Ag3Pd2Sn (C2)

Ag3Pd2Sn was modelled from Pd5Sn (R32) by replacing 60% of the Pd by Ag in an ordered pattern.

The geometry is from r2SCAN (our DFT code, 500 eV cutoff) under symmetry constraints. Values from the hybrid HSE06 (our DFT code), PBEsol (our DFT code) and the hybrid HISS+SOC (our DFT code) follow a separate relaxation.

Computing times, on virtual CPUs of a shared AMD EPYC server
Method | k-points | One run
r2SCAN (our DFT code) | 9×9×9 | 2.9 min on 1 CPU
PBEsol (our DFT code) | 9×9×9 | 2 min on 1 CPU
TM (VASP) | 9×9×9 | not given
r2SCAN+SOC (our DFT code) | 9×9×9 | 1.7 min on 4 CPUs
HSE06 (our DFT code) | 7×7×7 | 65 s on 6 CPUs
HISS+SOC (our DFT code) | 7×7×7 | 3.6 min on 16 CPUs
One run is the wall time to compute the 6-atom cell from scratch, at fixed geometry with those k-points, plus any analysis of its bands, orbitals and charges, which differs between methods.

HSE06 tends to make a metal's bands too wide and its moments too large, so a GGA is often nearer to measurement. HISS+SOC tends to make a metal's bands too wide and its moments too large, so a GGA is often nearer to measurement. HISS is a doubly range-separated hybrid on PBE, with exact exchange only at middle range. The density of states is a broadened average over interpolated bands, and can be 20% or more from the value at the Fermi level itself.

The crystal is monoclinic (C2). Its primitive cell in POSCAR format:
Ag3Pd2Sn
1.0
2.6372 1.5226 4.6636
-2.4315 1.5435 4.5481
0.121 -2.8775 4.5481
Ag Pd Sn
3 2 1
Direct
0.1686 0.1619 0.1675
0.8314 0.8325 0.8381
0 0.6736 0.3264
0.6641 0.3428 0.9985
0.3359 0.0015 0.6572
0.5 0.4877 0.5123

Property | Method and value
Formation energy (eV/atom) | r2SCAN gives −0.153, HSE06 gives −0.234, PBEsol gives −0.179
Volume per atom (Å³) | r2SCAN gives 17.08, HSE06 gives 17.22, PBEsol gives 16.56, HISS+SOC gives 17.15
Bulk modulus (GPa) | r2SCAN gives 121, PBEsol gives 136
Density of states within 0.4 eV of E_F (states/eV per atom) | r2SCAN gives 0.33, HSE06 gives 0.28, PBEsol gives 0.36, HISS+SOC gives 0.26
Shear modulus (GPa) | r2SCAN gives 32, PBEsol gives 37
Debye temperature from elasticity (K) | r2SCAN gives 227, PBEsol gives 243

It has no band gap in r2SCAN. It has none in HSE06 or HISS+SOC either.

At 0 K, PBEsol finds no imaginary vibration at the zone centre. Its r2SCAN energy of mixing from Pd5Sn and Ag5Sn in the R32 structure is −22 meV/atom.